Relaxed structures: Sb2Se2Te

In Sb2Se2Te, a fraction x of the Te atoms was replaced by S. Every composition used one cell of 10 atoms with 2 of these sites, and the atoms and the lattice relaxed.

Sb2Se2Te (C2/m), relaxed in r2SCAN+D3(BJ) (our DFT code):
{"group": "C2/m", "cell": {"a": 7.128, "b": 4.11, "c": 10.129, "beta": 103.54}, "sites": [["Sb", "4i", 0.0971, 0.5, 0.7911], ["Se", "4i", 0.2136, 0, 0.6393], ["Te", "2a", 0, 0, 0]]}

Sb2Se2Te (C2/m), relaxed in rVV10 (our DFT code):
{"group": "C2/m", "cell": {"a": 7.314, "b": 4.217, "c": 10.053, "beta": 103.98}, "sites": [["Sb", "4i", 0.0951, 0.5, 0.7846], ["Se", "4i", 0.2104, 0, 0.6288], ["Te", "2a", 0, 0, 0]]}

Sb2Se2Te (C2/m), relaxed in LDA (GPAW):
{"group": "C2/m", "cell": {"a": 7.062, "b": 4.068, "c": 9.66, "beta": 104.04}, "sites": [["Sb", "4i", 0.0952, 0.5, 0.7841], ["Se", "4i", 0.2089, 0, 0.6235], ["Te", "2a", 0, 0, 0]]}

Sb2Se2Te (C2/m), relaxed in SCAN+rVV10 (VASP):
{"group": "C2/m", "cell": {"a": 7.141, "b": 4.118, "c": 10.108, "beta": 103.65}, "sites": [["Sb", "4i", 0.0966, 0.5, 0.7909], ["Se", "4i", 0.2122, 0, 0.6368], ["Te", "2a", 0, 0, 0]]}

Sb2Se2Te (C2/m), relaxed in r2SCAN+rVV10 (our DFT code):
{"group": "C2/m", "cell": {"a": 7.132, "b": 4.113, "c": 10.144, "beta": 103.53}, "sites": [["Sb", "4i", 0.097, 0.5, 0.7911], ["Se", "4i", 0.2135, 0, 0.6392], ["Te", "2a", 0, 0, 0]]}

Sb2Se2Te (C2/m), relaxed in HSE06+D3(BJ) (VASP):
{"group": "C2/m", "cell": {"a": 7.004, "b": 4.041, "c": 9.767, "beta": 103.85}, "sites": [["Sb", "4i", 0.0955, 0.5, 0.7866], ["Se", "4i", 0.2097, 0, 0.6291], ["Te", "2a", 0, 0, 0]]}

Sb4Se4TeS (P2/m), relaxed in rVV10 (our DFT code):
{"group": "P2/m", "cell": {"a": 7.16, "b": 4.145, "c": 9.914, "beta": 103.41}, "sites": [["S", "1a", 0, 0, 0], ["Sb", "2m", 0.3981, 0, 0.2127], ["Sb", "2n", 0.0893, 0.5, 0.807], ["Se", "2m", 0.2103, 0, 0.6455], ["Se", "2n", 0.2873, 0.5, 0.3754], ["Te", "1e", 0.5, 0.5, 0]]}

Sb4Se4TeS (P2/m), relaxed in LDA (GPAW):
{"group": "P2/m", "cell": {"a": 6.902, "b": 4.003, "c": 9.543, "beta": 103.4}, "sites": [["S", "1a", 0, 0, 0], ["Sb", "2m", 0.3956, 0, 0.2127], ["Sb", "2n", 0.0881, 0.5, 0.8066], ["Se", "2m", 0.21, 0, 0.6423], ["Se", "2n", 0.2896, 0.5, 0.3818], ["Te", "1e", 0.5, 0.5, 0]]}

Sb4Se4TeS (P2/m), relaxed in SCAN+rVV10 (VASP):
{"group": "P2/m", "cell": {"a": 6.996, "b": 4.052, "c": 9.991, "beta": 102.91}, "sites": [["S", "1a", 0, 0, 0], ["Sb", "2m", 0.3967, 0, 0.2072], ["Sb", "2n", 0.0911, 0.5, 0.8126], ["Se", "2m", 0.2138, 0, 0.654], ["Se", "2n", 0.2846, 0.5, 0.3674], ["Te", "1e", 0.5, 0.5, 0]]}

Sb4Se4TeS (P2/m), relaxed in r2SCAN+rVV10 (our DFT code):
{"group": "P2/m", "cell": {"a": 6.978, "b": 4.047, "c": 10.017, "beta": 102.83}, "sites": [["S", "1a", 0, 0, 0], ["Sb", "2m", 0.3977, 0, 0.2082], ["Sb", "2n", 0.0902, 0.5, 0.8138], ["Se", "2m", 0.2134, 0, 0.6564], ["Se", "2n", 0.2852, 0.5, 0.3666], ["Te", "1e", 0.5, 0.5, 0]]}

Sb4Se4TeS (P2/m), relaxed in HSE06+D3(BJ) (VASP):
{"group": "P2/m", "cell": {"a": 6.86, "b": 3.977, "c": 9.671, "beta": 103.14}, "sites": [["S", "1a", 0, 0, 0], ["Sb", "2m", 0.3968, 0, 0.2117], ["Sb", "2n", 0.0885, 0.5, 0.81], ["Se", "2m", 0.2111, 0, 0.6485], ["Se", "2n", 0.2883, 0.5, 0.3761], ["Te", "1e", 0.5, 0.5, 0]]}

Sb2Se2S (C2/m), relaxed in r2SCAN+rVV10 (our DFT code):
{"group": "C2/m", "cell": {"a": 6.901, "b": 3.982, "c": 9.801, "beta": 103.57}, "sites": [["S", "2a", 0, 0, 0], ["Sb", "4i", 0.1048, 0.5, 0.8153], ["Se", "4i", 0.217, 0, 0.6512]]}

Sb2Se2S (C2/m), relaxed in HSE06+D3(BJ) (VASP):
{"group": "C2/m", "cell": {"a": 6.793, "b": 3.921, "c": 9.435, "beta": 103.9}, "sites": [["S", "2a", 0, 0, 0], ["Sb", "4i", 0.1037, 0.5, 0.8117], ["Se", "4i", 0.2137, 0, 0.6416]]}

Sb2Se2S (C2/m), relaxed in LDA (CP2K):
{"group": "C2/m", "cell": {"a": 6.861, "b": 3.96, "c": 9.37, "beta": 104.09}, "sites": [["S", "2a", 0, 0, 0], ["Sb", "4i", 0.1034, 0.5, 0.81], ["Se", "4i", 0.2126, 0, 0.6369]]}
